Computed properties of Ba3SrZn3Br14 (P31m)

Ba3SrZn3Br14 was derived from Sr4Zn3F14 (Cm) by replacing 75% of the Sr by Ba in an ordered pattern, then replacing F by Br.

Structure relaxed by r2SCAN in the program VASP. Also run on that structure: the hybrid HSE06 (VASP). Relaxed separately: PBEsol (GPAW).

Computing times, on virtual CPUs of a shared Intel Xeon server
Method | k-points | One run
r2SCAN (VASP) | 3×3×3 | not given
r2SCAN (GPAW) | 3×3×3 | 51 min on 8 CPUs
PBEsol (GPAW) | 3×3×3 | 4.7 min on 8 CPUs
TM (VASP) | 3×3×3 | not given
HSE12s (VASP) | 2×2×1 | not given
HSE06 (VASP) | 2×2×1 | not given
One run is the wall time to compute the 21-atom cell from scratch, at fixed geometry with those k-points, plus any analysis of its bands, orbitals and charges, which differs between methods.

A machine-learned potential finds that this structure, once disturbed, distorts and gains at least 5 meV per atom. The HSE06 k-mesh misses a band edge, which was reached by a step of 0.09 eV along the r2SCAN bands. The formation energy's elemental references include the Br2 molecule.

The crystal is trigonal (P31m). Its primitive cell in POSCAR format:
Ba3SrZn3Br14
1.0
4.6069 -7.9794 0.0008
4.6069 7.9794 0.0008
-0.0015 0 8.7107
Br Zn Ba Sr
14 3 3 1
Direct
0.2385 0.2385 0.7242
0.2601 0.2601 0.2436
0.6034 0.6034 0.9977
0.6067 0.6067 0.4704
0 0.3965 0.9977
0.3965 0 0.9977
0 0.3932 0.4704
0.3932 0 0.4704
0 0.7398 0.2436
0.7398 0 0.2436
0 0.7614 0.7242
0.7614 0 0.7242
0.3333 0.6666 0.7334
0.6666 0.3333 0.7334
0.5062 0.5062 0.7326
0 0.4937 0.7326
0.4937 0 0.7326
0 0 0.9939
0.6666 0.3333 0.2398
0.3333 0.6666 0.2398
0 0 0.4729

Method | Band gap (eV) | Formation energy (eV/atom) | Volume per atom (Å³) | Harmonic-mean electron mass (m_e)
r2SCAN | 3.40 | −1.964 | 30.50 | 0.364
HSE06 | 4.08 | n/a | n/a | n/a
PBEsol | 2.74 | −1.752 | 29.31 | 0.314

In r2SCAN the gap is indirect; the valence edge is mainly Br p.

At 0 K, the machine-learned potential SevenNet-l3i5 finds a vibration that is very soft or unstable.